Relaxed structures: TiPtS4

In TiPtS4, every Ti atom was replaced by Hf or W. Each began in the structure of TiPtS4, and the atoms and the lattice relaxed within its symmetry.

WPtS4 (C2/m), unstable to distortion according to a learned potential, relaxed in PBE+D3(BJ) (VASP):
{"group": "C2/m", "cell": {"a": 11.965, "b": 3.383, "c": 6.216, "beta": 119.56}, "sites": [["Pt", "2a", 0, 0, 0], ["S", "4i", 0.1257, 0.5, 0.297], ["S", "4i", 0.1289, 0, 0.7975], ["W", "2d", 0, 0.5, 0.5]]}

HfPtS4 (C2/m), held on the lattice of TiPtS4, relaxed in PBE+D3(BJ) (VASP):
{"group": "C2/m", "cell": {"a": 12.245, "b": 3.458, "c": 5.784, "beta": 116.24}, "sites": [["Hf", "2d", 0, 0.5, 0.5], ["Pt", "2a", 0, 0, 0], ["S", "4i", 0.132, 0.5, 0.9808], ["S", "4i", 0.1362, 0, 0.4565]]}
